Orthorhombic SnHf2SiO8 from first principles

SnHf2SiO8 was built from SnGe2SiO8 (Immm; itself made from SiO2 by substitution) by replacing Ge by Hf.

Method
Structure relaxed by PBEsol in the program VASP. Also run on that structure: the hybrid PBE0@PBE (GPAW). Relaxed separately: the machine-learned potential MACE-MPA-0.

Computing times, on virtual CPUs of a shared server
Method | k-points | One run
PBEsol (VASP) | 8×8×8 | not given
PBE0@PBE (GPAW) | 4×4×4 | 6.6 min on 6 CPUs
MACE-MPA-0 | n/a | under 1 s on 1 CPU
One run is the wall time to compute the 12-atom cell from scratch, at fixed geometry with those k-points, plus any analysis of its bands, orbitals and charges, which differs between methods.

Structure
data_SnHf2SiO8
_symmetry_space_group_name_H-M 'Immm'
_symmetry_Int_Tables_number 71
_cell_length_a 6.158
_cell_length_b 6.59
_cell_length_c 6.592
_cell_angle_alpha 90
_cell_angle_beta 90
_cell_angle_gamma 90
loop_
_atom_site_label
_atom_site_fract_x
_atom_site_fract_y
_atom_site_fract_z
O1 0.282 0.3151 0
O2 0 0 0.2112
O3 0.5 0 0.1989
Si1 0 0 0.5
Hf1 0.2486 0 0
Sn1 0 0.5 0

Hf has 6 O at 2.03 to 2.09 Å; Si has 6 O at 1.81 to 1.90 Å; Sn has 6 O at 1.98 to 2.12 Å.

Properties
Band gap (eV): PBEsol gives 2.05, PBE0@PBE gives 4.67
Formation energy (eV/atom): PBEsol gives −2.874, MACE-MPA-0 gives −2.906
Volume per atom (Å³): PBEsol gives 11.15, MACE-MPA-0 gives 11.41
Bulk modulus (GPa): MACE-MPA-0 gives 197
Harmonic-mean electron mass (m_e): PBEsol gives 0.386
Harmonic-mean hole mass (m_e): PBEsol gives 1.57

In PBEsol the gap is direct; the valence edge is mainly O p; the conduction edge is mainly Hf d and Sn s.

Stability
At 0 K, MACE-MPA-0 finds no imaginary vibration at the zone centre.